FeAsF6 (R-3)

This crystal was modelled from RuAuF6 (R-3) by replacing Ru by Fe, then replacing Au by As.

Our DFT code relaxed the cell in r2SCAN, with our DFT code's soft PAW datasets, plane waves to 500 eV, Gaussian smearing of 0.02 eV. That geometry also served for G0W0@HSE06 (VASP). A copy was also relaxed with PBEsol (our DFT code).

Computing times, on virtual CPUs of a shared Intel Xeon server
Method | k-points | One run
r2SCAN (our DFT code) | 6×6×6 | 80 s on 1 CPU
PBEsol (our DFT code) | 6×6×6 | 60 s on 1 CPU
r2SCAN+rVV10 (our DFT code) | 6×6×6 | 60 s on 1 CPU
HSE06 (our DFT code) | 6×6×6 | 71 s on 6 CPUs
r2SCANh (our DFT code) | 3×3×3 | 1.9 min on 1 CPU
G0W0@HSE06 (VASP) | 2×2×2 | not given
G0W0+BSE (VASP) | 4×4×4 | not given
PBEsol+DMFT (w2dynamics) | 8×8×8 | not given
One run is the wall time to compute the 8-atom cell from scratch, at fixed geometry with those k-points, plus any analysis of its bands, orbitals and charges, which differs between methods. Semilocal runs correct the energies, forces and stresses of r2SCANh (our DFT code) for a coarse k-mesh, and a single run's time leaves them out. The time of a method with +BSE in its name includes its semilocal bands and screening, but not the run whose gap it borrows. DMFT's k-points and times are for primitive cells, which can have fewer atoms, and one run covers its bands and all the iterations of its loop.

The G0W0@HSE06 gap is rough, as its basis and k-mesh aren't fully converged. Bulk FeAsF6 was computed with parallel spins. At its relaxed geometry under PBEsol, the lower of two antiparallel starts ends about 50 meV per magnetic atom lower, so the moment, gap and stability given are not the ground state's.

data_FeAsF6
_symmetry_space_group_name_H-M 'R-3'
_symmetry_Int_Tables_number 148
_cell_length_a 5.175
_cell_length_b 5.175
_cell_length_c 13.884
_cell_angle_alpha 90
_cell_angle_beta 90
_cell_angle_gamma 120
loop_
_atom_site_label
_atom_site_fract_x
_atom_site_fract_y
_atom_site_fract_z
F1 0.0496 0.3433 0.0856
Fe1 0 0 0.5
As1 0 0 0

Fe has 6 F at 1.94 Å; As has 6 F at 2.04 Å.

Property | r2SCAN | G0W0@HSE06 | PBEsol
Band gap (eV) | 1.03 | 4.84 | 0.10
Formation energy (eV/atom) | −2.275 | n/a | −2.029
Spin moment per atom (μB) | 0.62 | n/a | 0.62
Volume per atom (Å³) | 13.42 | n/a | 14.03
Bulk modulus (GPa) | n/a | n/a | 17
Harmonic-mean electron mass (m_e) | 1.939 | n/a | n/a

In r2SCAN the conduction edge is mainly Fe d. In VASP, PBEsol gives a volume per atom of 13.70 Å³ (while in our DFT code it gives 14.03 Å³). Dynamical mean-field theory (PBEsol+DMFT in w2dynamics; U = 7.2 eV and J = 0.82 eV on Fe d; a static U of 2 eV on As p and 12 eV on F p) describes the paramagnet at 600 K. Such results depend on U and J, and a gap is typically 0.6 eV off. The paramagnet is an insulator, whose states are 8% Fe d just below the gap and 95% just above. It has a gap of about 4.9 eV and unscreened d moments of up to 4.8 μB. Excitons were added by the Bethe-Salpeter equation (G0W0+BSE, in VASP), on r2SCAN bands moved rigidly to the gap of G0W0@HSE06. In tests, such excitons' binding energies lay 10 to 90% above those of published calculations. The ions are held still. In a polar crystal their screening weakens the real binding, at times severalfold if it is well under 1 eV. In a magnet the binding energy is rough, and excitons that flip a spin are left out. The equation's k-mesh and limited bands can put its refractive index 5% off, or 10% near the absorption edge. Too narrow a borrowed gap puts the excitons too low by as much, and an index too high. In G0W0+BSE, the lowest direct exciton's binding energy is 0.85 eV, the lowest bright exciton's energy is 4.76 eV and the mean refractive index at 589 nm is 1.76. The binding energy counts from the smallest direct gap, and that exciton is bright.

At 0 K, r2SCAN finds it unstable in this magnetic order, though PBEsol finds no imaginary vibration at the zone centre. The machine-learned potential MACE-MPA-0 relaxes the crystal into a higher symmetry, or very nearly so.